Relaxed structures: In5Ga2P3As4

In In5Ga2P3As4, every P atom was replaced by N or Sb. Each began in the structure of In5Ga2P3As4, and the atoms and the lattice relaxed within its symmetry.

In5Ga2P3As4 (R3m), relaxed in r2SCAN:
{"group": "R3m", "cell": {"a": 4.167, "c": 71.722}, "sites": [["As", "3a", 0, 0, 0.1389], ["As", "3a", 0, 0, 0.2868], ["As", "3a", 0, 0, 0.5699], ["As", "3a", 0, 0, 0.7181], ["Ga", "3a", 0, 0, 0.1047], ["Ga", "3a", 0, 0, 0.3955], ["In", "3a", 0, 0, 0.2501], ["In", "3a", 0, 0, 0.5332], ["In", "3a", 0, 0, 0.6812], ["In", "3a", 0, 0, 0.819], ["In", "3a", 0, 0, 0.967], ["P", "3a", 0, 0, 0.0026], ["P", "3a", 0, 0, 0.4285], ["P", "3a", 0, 0, 0.8545]]}

In5Ga2P3As4 (R3m), relaxed in PBEsol:
{"group": "R3m", "cell": {"a": 4.153, "c": 71.46}, "sites": [["As", "3a", 0, 0, 0.2819], ["As", "3a", 0, 0, 0.4301], ["As", "3a", 0, 0, 0.7132], ["As", "3a", 0, 0, 0.8612], ["Ga", "3a", 0, 0, 0.6046], ["Ga", "3a", 0, 0, 0.8954], ["In", "3a", 0, 0, 0.0329], ["In", "3a", 0, 0, 0.181], ["In", "3a", 0, 0, 0.3187], ["In", "3a", 0, 0, 0.4669], ["In", "3a", 0, 0, 0.7499], ["P", "3a", 0, 0, 0.1454], ["P", "3a", 0, 0, 0.5715], ["P", "3a", 0, 0, 0.9974]]}

In5Ga2N3As4 (R3m), unstable to distortion according to a learned potential, relaxed in PBEsol:
{"group": "R3m", "cell": {"a": 3.848, "c": 68.373}, "sites": [["As", "3a", 0, 0, 0.1367], ["As", "3a", 0, 0, 0.2888], ["As", "3a", 0, 0, 0.5665], ["As", "3a", 0, 0, 0.7188], ["Ga", "3a", 0, 0, 0.1007], ["Ga", "3a", 0, 0, 0.3989], ["In", "3a", 0, 0, 0.2511], ["In", "3a", 0, 0, 0.5276], ["In", "3a", 0, 0, 0.6804], ["In", "3a", 0, 0, 0.8214], ["In", "3a", 0, 0, 0.9737], ["N", "3a", 0, 0, 0.0049], ["N", "3a", 0, 0, 0.4274], ["N", "3a", 0, 0, 0.853]]}

In5Ga2Sb3As4 (R3m), relaxed in PBEsol:
{"group": "R3m", "cell": {"a": 4.353, "c": 74.876}, "sites": [["As", "3a", 0, 0, 0.2824], ["As", "3a", 0, 0, 0.4281], ["As", "3a", 0, 0, 0.7148], ["As", "3a", 0, 0, 0.8603], ["Ga", "3a", 0, 0, 0.6068], ["Ga", "3a", 0, 0, 0.8931], ["In", "3a", 0, 0, 0.0367], ["In", "3a", 0, 0, 0.1822], ["In", "3a", 0, 0, 0.3175], ["In", "3a", 0, 0, 0.4631], ["In", "3a", 0, 0, 0.7501], ["Sb", "3a", 0, 0, 0.1446], ["Sb", "3a", 0, 0, 0.5712], ["Sb", "3a", 0, 0, 0.9991]]}
